Crystal record: Hg5SSe2Te2 (Imm2)

Hg5SSe2Te2 was built from Cd5SSe2Te2 (Imm2; itself made from CdSe by substitution) by replacing Cd by Hg.

The geometry is from r2SCAN (VASP, 450 eV cutoff) under symmetry constraints. Single-point runs followed with the hybrid PBE0 (VASP). Values from PBEsol (VASP) follow a separate relaxation.

Computing times, on virtual CPUs of a shared Intel Xeon server
Method | k-points | One run
r2SCAN (VASP) | 6×6×6 | 4 min on 12 CPUs
PBEsol (VASP) | 6×6×6 | 2.9 min on 2 CPUs
MS2 (VASP) | 6×6×6 | 7.1 min on 12 CPUs
PBE0 (VASP) | 3×3×3 | 3.5 min on 16 CPUs
One run is the wall time to compute the 10-atom cell from scratch, at fixed geometry with those k-points, plus any analysis of its bands, orbitals and charges, which differs between methods.

Spin-orbit coupling is left out of the properties listed below, though the crystal holds Hg and Te. The formation energy's elemental references include the S8 molecule. A review of the runs doubts the band gap from PBE0 (VASP), as the k-points may have missed a band edge, or a crossing of bands. A review of the runs doubts the band gap from PBE0 (VASP), as the run may have ended in a false, metastable or unconverged electronic or spin state.

The crystal is orthorhombic (Imm2). Its primitive cell in JSON:
{"lattice_angstrom": [[0.0, -4.4744, 0.0], [-4.4736, 0.0, 0.0], [2.2368, -2.2372, -15.5952]], "species": ["S", "Se", "Se", "Hg", "Hg", "Hg", "Hg", "Hg", "Te", "Te"], "fractional": [[0.0469, 0.4531, 0.9063], [0.249, 0.251, 0.502], [0.4559, 0.0441, 0.0881], [0.0038, 0.9962, 0.9923], [0.5907, 0.4093, 0.8186], [0.2003, 0.7997, 0.5994], [0.7977, 0.2023, 0.4045], [0.4075, 0.5925, 0.185], [0.6455, 0.8545, 0.709], [0.8526, 0.6474, 0.2948]]}

Property | r2SCAN | PBE0 | PBEsol
Band gap (eV) | 0.00 | 0.29 | 0.00
Formation energy (eV/atom) | −0.195 | n/a | −0.155
Volume per atom (Å³) | 31.22 | n/a | 30.44

It has no band gap in r2SCAN.

At 0 K, the machine-learned potential PET-OMAD-S+D3(BJ) finds a vibration that is very soft or unstable.